Relaxed structures: BiTaO4

In BiTaO4, a fraction x of the Bi atoms was replaced by In. Every composition used one cell of 24 atoms with 4 of these sites, and the atoms and the lattice relaxed.

BiTaO4 (P-1), relaxed in vdW-DF3-opt1 (Quantum ESPRESSO):
{"group": "P-1", "cell": {"a": 5.568, "b": 7.674, "c": 7.738, "alpha": 77.69, "beta": 89.97, "gamma": 86.77}, "sites": [["Bi", "2i", 0.2109, 0.8296, 0.3904], ["Bi", "2i", 0.2648, 0.8779, 0.8861], ["O", "2i", 0.0426, 0.1553, 0.8642], ["O", "2i", 0.0576, 0.1086, 0.3271], ["O", "2i", 0.0636, 0.5488, 0.7862], ["O", "2i", 0.1935, 0.3317, 0.5514], ["O", "2i", 0.3495, 0.3225, 0.054], ["O", "2i", 0.4195, 0.5516, 0.2787], ["O", "2i", 0.4614, 0.8316, 0.6317], ["O", "2i", 0.4904, 0.8921, 0.177], ["Ta", "2i", 0.2555, 0.3258, 0.3075], ["Ta", "2i", 0.2764, 0.3441, 0.8067]]}

BiTaO4 (P-1), relaxed in WC (SIESTA):
{"group": "P-1", "cell": {"a": 5.562, "b": 7.665, "c": 7.73, "alpha": 77.8, "beta": 89.83, "gamma": 87.1}, "sites": [["Bi", "2i", 0.2077, 0.8301, 0.3971], ["Bi", "2i", 0.2656, 0.8728, 0.8936], ["O", "2i", 0.0401, 0.1546, 0.8641], ["O", "2i", 0.047, 0.112, 0.3308], ["O", "2i", 0.0682, 0.55, 0.787], ["O", "2i", 0.1883, 0.3341, 0.5508], ["O", "2i", 0.3463, 0.3254, 0.0528], ["O", "2i", 0.416, 0.5541, 0.281], ["O", "2i", 0.4702, 0.8324, 0.6332], ["O", "2i", 0.4904, 0.8909, 0.1742], ["Ta", "2i", 0.2528, 0.3278, 0.3037], ["Ta", "2i", 0.2765, 0.3431, 0.8028]]}

InBi3Ta4O16 (P1), relaxed in r2SCAN (our DFT code):
24
Lattice="5.4727 0.0401 -0.0269 -0.3868 7.6397 0.0653 -0.054 -1.6079 7.5339" pbc="T T T"
O 1.697 5.037 0.478
O 5.277 1.063 0.98
Bi 3.704 6.539 1.012
O 2.699 0.571 1.381
Ta 3.807 2.344 1.394
O 4.84 3.933 1.637
O 2.099 2.903 2.232
Ta 1.083 4.664 2.401
O -0.019 6.352 2.548
In 1.083 0.737 2.796
O 2.614 5.749 2.831
O 4.587 1.756 3.351
O 0.772 4.214 4.216
O 2.262 0.555 4.546
Bi 3.918 5.323 4.68
Ta 3.9 1.399 5.117
O 4.93 -0.286 5.172
O 2.966 3.103 5.439
O 0.109 2.185 5.976
Ta 1.221 3.689 6.162
O 2.348 5.523 6.193
Bi 1.256 -0.504 6.626
O -0.137 5.047 6.601
O 3.367 0.967 7.1

InBi3Ta4O16 (P1), relaxed in PBEsol (our DFT code):
24
Lattice="5.452 0.0361 -0.0283 -0.3908 7.6306 0.0864 -0.0549 -1.5849 7.4982" pbc="T T T"
O 1.716 5.011 0.494
O 5.237 1.059 0.967
Bi 3.686 6.542 0.992
O 2.657 0.585 1.349
Ta 3.782 2.352 1.409
O 4.806 3.952 1.618
O 2.079 2.899 2.249
Ta 1.076 4.668 2.395
O -0.031 6.346 2.559
In 1.068 0.736 2.794
O 2.593 5.752 2.847
O 4.561 1.772 3.327
O 0.738 4.208 4.217
O 2.25 0.562 4.538
Bi 3.925 5.325 4.66
O 4.922 -0.268 5.147
Ta 3.893 1.406 5.11
O 2.967 3.128 5.403
O 0.117 2.178 5.971
Ta 1.223 3.699 6.14
O 2.345 5.519 6.198
Bi 1.277 -0.476 6.614
O -0.142 5.038 6.612
O 3.331 0.99 7.066

InBi3Ta4O16 (P1), relaxed in HSE06 (our DFT code):
24
Lattice="5.4636 0.0427 -0.0266 -0.3827 7.6563 0.069 -0.0543 -1.6078 7.5341" pbc="T T T"
O 1.679 5.071 0.472
O 5.285 1.065 0.987
Bi 3.693 6.556 1.045
O 2.711 0.578 1.403
Ta 3.813 2.344 1.394
O 4.846 3.927 1.646
O 2.116 2.933 2.217
Ta 1.087 4.662 2.4
O -0.021 6.359 2.548
In 1.084 0.713 2.798
O 2.614 5.757 2.823
O 4.584 1.744 3.358
O 0.774 4.236 4.211
O 2.257 0.57 4.547
Bi 3.91 5.353 4.7
Ta 3.89 1.413 5.122
O 4.916 -0.279 5.184
O 2.953 3.108 5.442
O 0.099 2.216 5.966
Ta 1.217 3.709 6.159
O 2.335 5.537 6.183
Bi 1.24 -0.519 6.623
O -0.138 5.075 6.585
O 3.376 0.966 7.106

InBiTa2O8 (P-1), relaxed in r2SCAN (our DFT code):
{"group": "P-1", "cell": {"a": 5.368, "b": 7.6, "c": 7.642, "alpha": 100.68, "beta": 91.41, "gamma": 91.85}, "sites": [["Bi", "2i", 0.2477, 0.1201, 0.8694], ["In", "2i", 0.2186, 0.1817, 0.3665], ["O", "2i", 0.0242, 0.8347, 0.8747], ["O", "2i", 0.0694, 0.4429, 0.7918], ["O", "2i", 0.0891, 0.906, 0.3214], ["O", "2i", 0.1317, 0.6782, 0.5596], ["O", "2i", 0.3647, 0.6714, 0.0643], ["O", "2i", 0.4114, 0.4375, 0.3009], ["O", "2i", 0.4313, 0.1991, 0.6037], ["O", "2i", 0.4912, 0.8877, 0.8154], ["Ta", "2i", 0.2519, 0.6791, 0.3255], ["Ta", "2i", 0.2788, 0.6541, 0.8196]]}

InBiTa2O8 (P-1), relaxed in PBEsol (our DFT code):
{"group": "P-1", "cell": {"a": 5.355, "b": 7.596, "c": 7.614, "alpha": 100.62, "beta": 91.58, "gamma": 91.86}, "sites": [["Bi", "2i", 0.2503, 0.1201, 0.8733], ["In", "2i", 0.2168, 0.1822, 0.3663], ["O", "2i", 0.0271, 0.8344, 0.8766], ["O", "2i", 0.0706, 0.4406, 0.7932], ["O", "2i", 0.0893, 0.9065, 0.321], ["O", "2i", 0.1336, 0.6776, 0.5611], ["O", "2i", 0.3678, 0.6702, 0.0653], ["O", "2i", 0.4106, 0.4379, 0.3019], ["O", "2i", 0.4306, 0.1982, 0.6034], ["O", "2i", 0.4968, 0.8864, 0.8203], ["Ta", "2i", 0.2518, 0.6809, 0.3247], ["Ta", "2i", 0.2807, 0.6517, 0.8184]]}

InBiTa2O8 (P-1), relaxed in vdW-DF3-opt1 (Quantum ESPRESSO):
{"group": "P-1", "cell": {"a": 5.366, "b": 7.597, "c": 7.617, "alpha": 100.66, "beta": 91.59, "gamma": 91.84}, "sites": [["Bi", "2i", 0.2513, 0.1218, 0.8748], ["In", "2i", 0.2169, 0.1825, 0.3666], ["O", "2i", 0.0272, 0.8323, 0.8771], ["O", "2i", 0.0715, 0.4392, 0.7939], ["O", "2i", 0.0897, 0.9066, 0.3216], ["O", "2i", 0.134, 0.6763, 0.5612], ["O", "2i", 0.3688, 0.6688, 0.0655], ["O", "2i", 0.411, 0.4387, 0.3025], ["O", "2i", 0.4322, 0.1973, 0.603], ["O", "2i", 0.4978, 0.8854, 0.8218], ["Ta", "2i", 0.2515, 0.6812, 0.3254], ["Ta", "2i", 0.2808, 0.6505, 0.8188]]}

InBiTa2O8 (P-1), relaxed in WC (SIESTA):
{"group": "P-1", "cell": {"a": 5.379, "b": 7.606, "c": 7.612, "alpha": 100.63, "beta": 91.94, "gamma": 91.54}, "sites": [["Bi", "2i", 0.2537, 0.8803, 0.1235], ["In", "2i", 0.2135, 0.3699, 0.1815], ["O", "2i", 0.0312, 0.8756, 0.8332], ["O", "2i", 0.0739, 0.7945, 0.4376], ["O", "2i", 0.0867, 0.3247, 0.9049], ["O", "2i", 0.1369, 0.5612, 0.6725], ["O", "2i", 0.3669, 0.0647, 0.6671], ["O", "2i", 0.4095, 0.3029, 0.4387], ["O", "2i", 0.4349, 0.6051, 0.1973], ["O", "2i", 0.4959, 0.1748, 0.1162], ["Ta", "2i", 0.2505, 0.323, 0.6807], ["Ta", "2i", 0.2826, 0.8156, 0.6488]]}

In3BiTa4O16 (P1), relaxed in PBEsol (our DFT code):
24
Lattice="5.2606 0.1377 -0.0084 -0.2357 7.56 0.1235 -0.059 -1.5324 7.4708" pbc="T T T"
O 1.732 4.981 0.592
O 0.153 1.326 0.737
Bi 3.714 6.329 1.124
Ta 3.791 2.399 1.258
O 2.908 0.636 1.484
O 4.69 4.069 1.625
O 2.104 2.908 2.313
O 0.236 6.392 2.466
Ta 1.123 4.593 2.579
In 1.181 0.803 2.668
O 2.721 5.509 3.133
O 4.555 1.859 3.264
O 0.411 4.258 4.306
O 2.229 0.636 4.505
In 3.779 5.426 4.935
Ta 3.85 1.554 4.996
O 4.784 -0.186 5.151
O 2.907 3.28 5.307
O 0.225 2.051 6.026
Ta 1.185 3.737 6.261
O 2.106 5.594 6.254
In 1.255 -0.164 6.377
O 4.921 4.929 6.688
O 3.027 1.066 6.981

In3BiTa4O16 (P1), relaxed in HSE06 (our DFT code):
24
Lattice="5.2659 0.14 -0.0041 -0.2327 7.567 0.1211 -0.0536 -1.5362 7.4767" pbc="T T T"
O 1.723 5 0.581
O 0.171 1.335 0.735
Bi 3.736 6.329 1.155
Ta 3.813 2.391 1.262
O 2.942 0.633 1.512
O 4.706 4.059 1.636
O 2.114 2.916 2.307
O 0.25 6.4 2.453
Ta 1.135 4.589 2.578
In 1.2 0.801 2.666
O 2.729 5.503 3.139
O 4.581 1.846 3.281
O 0.409 4.281 4.293
O 2.238 0.649 4.506
In 3.774 5.435 4.95
Ta 3.86 1.559 5.004
O 4.779 -0.187 5.173
O 2.904 3.27 5.319
O 0.232 2.062 6.018
O 2.08 5.607 6.232
Ta 1.179 3.757 6.268
In 1.257 -0.143 6.365
O 4.903 4.911 6.688
O 3.041 1.047 7.004

InTaO4 (P21/c), relaxed in r2SCAN (our DFT code):
{"group": "P2_1/c", "cell": {"a": 7.478, "b": 5.212, "c": 7.615, "beta": 100.97}, "sites": [["In", "4e", 0.1628, 0.7472, 0.8436], ["O", "4e", 0.0966, 0.0823, 0.6874], ["O", "4e", 0.1985, 0.556, 0.5916], ["O", "4e", 0.3189, 0.105, 0.4284], ["O", "4e", 0.4333, 0.5771, 0.2993], ["Ta", "4e", 0.33, 0.2444, 0.6585]]}

InTaO4 (P21/c), relaxed in PBEsol (our DFT code):
{"group": "P2_1/c", "cell": {"a": 7.483, "b": 5.202, "c": 7.605, "beta": 101.02}, "sites": [["In", "4e", 0.1622, 0.7465, 0.8438], ["O", "4e", 0.0969, 0.0815, 0.6865], ["O", "4e", 0.1982, 0.5559, 0.5916], ["O", "4e", 0.3197, 0.106, 0.4273], ["O", "4e", 0.4331, 0.5766, 0.2992], ["Ta", "4e", 0.3307, 0.2439, 0.6587]]}

InTaO4 (P21/c), relaxed in vdW-DF3-opt1 (Quantum ESPRESSO):
{"group": "P2_1/c", "cell": {"a": 7.49, "b": 5.21, "c": 7.608, "beta": 101.1}, "sites": [["In", "4e", 0.1615, 0.746, 0.8449], ["O", "4e", 0.0974, 0.08, 0.6855], ["O", "4e", 0.1975, 0.5545, 0.5922], ["O", "4e", 0.3207, 0.1065, 0.4276], ["O", "4e", 0.4333, 0.5765, 0.2998], ["Ta", "4e", 0.3312, 0.2437, 0.6589]]}

InTaO4 (P21/c), relaxed in HSE06 (our DFT code):
{"group": "P2_1/c", "cell": {"a": 7.481, "b": 5.205, "c": 7.603, "beta": 100.97}, "sites": [["In", "4e", 0.1625, 0.7477, 0.8431], ["O", "4e", 0.097, 0.084, 0.6886], ["O", "4e", 0.1995, 0.5569, 0.5916], ["O", "4e", 0.3179, 0.1051, 0.429], ["O", "4e", 0.4339, 0.5763, 0.2986], ["Ta", "4e", 0.33, 0.245, 0.6593]]}
